Relaxed structures: La2TaNbO8

Biaxial strain was applied to La2TaNbO8 in the (100) plane. Positive strain is tensile. Indices refer to the conventional cell of the ordered crystal (C2). The atoms and the rest of the lattice relaxed, so that the only stress is the imposed one.

La2TaNbO8 (C2), relaxed in PBEsol (Quantum ESPRESSO):
{"group": "C2", "cell": {"a": 7.199, "b": 11.38, "c": 5.13, "beta": 129.58}, "sites": [["La", "2a", 0, 0.3677, 0], ["La", "2b", 0, 0.6316, 0.5], ["Nb", "2a", 0, 0.9016, 0], ["O", "4c", 0.1486, 0.2045, 0.4116], ["O", "4c", 0.1488, 0.7957, 0.911], ["O", "4c", 0.2293, 0.9694, 0.4464], ["O", "4c", 0.2349, 0.0316, 0.9487], ["Ta", "2b", 0, 0.0967, 0.5]]}

La2TaNbO8 (C2), -0.75% biaxial strain in the (100) plane, relaxed in PBEsol (Quantum ESPRESSO):
{"group": "C2", "cell": {"a": 7.184, "b": 11.295, "c": 5.09, "beta": 128.97}, "sites": [["La", "2a", 0, 0.3673, 0], ["La", "2b", 0, 0.632, 0.5], ["Nb", "2a", 0, 0.9022, 0], ["O", "4c", 0.1492, 0.2054, 0.412], ["O", "4c", 0.1493, 0.7949, 0.9113], ["O", "4c", 0.2274, 0.9692, 0.4478], ["O", "4c", 0.2329, 0.0318, 0.95], ["Ta", "2b", 0, 0.0961, 0.5]]}

La2TaNbO8 (C2), -1.5% biaxial strain in the (100) plane, relaxed in PBEsol (Quantum ESPRESSO):
{"group": "C2", "cell": {"a": 7.17, "b": 11.21, "c": 5.051, "beta": 128.38}, "sites": [["La", "2a", 0, 0.3669, 0], ["La", "2b", 0, 0.6323, 0.5], ["Nb", "2a", 0, 0.9025, 0], ["O", "4c", 0.1501, 0.2063, 0.4126], ["O", "4c", 0.1501, 0.794, 0.9118], ["O", "4c", 0.2256, 0.9689, 0.4488], ["O", "4c", 0.231, 0.032, 0.951], ["Ta", "2b", 0, 0.0957, 0.5]]}

La2TaNbO8 (C2), -2.25% biaxial strain in the (100) plane, relaxed in PBEsol (Quantum ESPRESSO):
{"group": "C2", "cell": {"a": 7.16, "b": 11.125, "c": 5.013, "beta": 127.8}, "sites": [["La", "2a", 0, 0.3667, 0], ["La", "2b", 0, 0.6325, 0.5], ["Nb", "2a", 0, 0.9027, 0], ["O", "4c", 0.151, 0.2073, 0.4134], ["O", "4c", 0.151, 0.793, 0.9126], ["O", "4c", 0.2239, 0.9686, 0.4496], ["O", "4c", 0.2291, 0.0323, 0.9518], ["Ta", "2b", 0, 0.0955, 0.5]]}

La2TaNbO8 (C2), -2.25% biaxial strain in the (100) plane, relaxed in r2SCAN (GPAW):
{"group": "C2", "cell": {"a": 7.249, "b": 11.266, "c": 5.072, "beta": 128.39}, "sites": [["La", "2a", 0, 0.3677, 0], ["La", "2b", 0, 0.6317, 0.5], ["Nb", "2a", 0, 0.9001, 0], ["O", "4c", 0.1493, 0.7948, 0.9131], ["O", "4c", 0.1496, 0.206, 0.4124], ["O", "4c", 0.2228, 0.9678, 0.441], ["O", "4c", 0.2328, 0.0332, 0.947], ["Ta", "2b", 0, 0.0968, 0.5]]}

La2TaNbO8 (C2), -2.25% biaxial strain in the (100) plane, other dimensions held, relaxed in PBEsol (Quantum ESPRESSO):
{"group": "C2", "cell": {"a": 7.132, "b": 11.125, "c": 5.013, "beta": 128.92}, "sites": [["La", "2a", 0, 0.3673, 0], ["La", "2b", 0, 0.632, 0.5], ["Nb", "2a", 0, 0.9014, 0], ["O", "4c", 0.1528, 0.7923, 0.9158], ["O", "4c", 0.1528, 0.2081, 0.4168], ["O", "4c", 0.2264, 0.9699, 0.4514], ["O", "4c", 0.2315, 0.031, 0.9537], ["Ta", "2b", 0, 0.0969, 0.5]]}
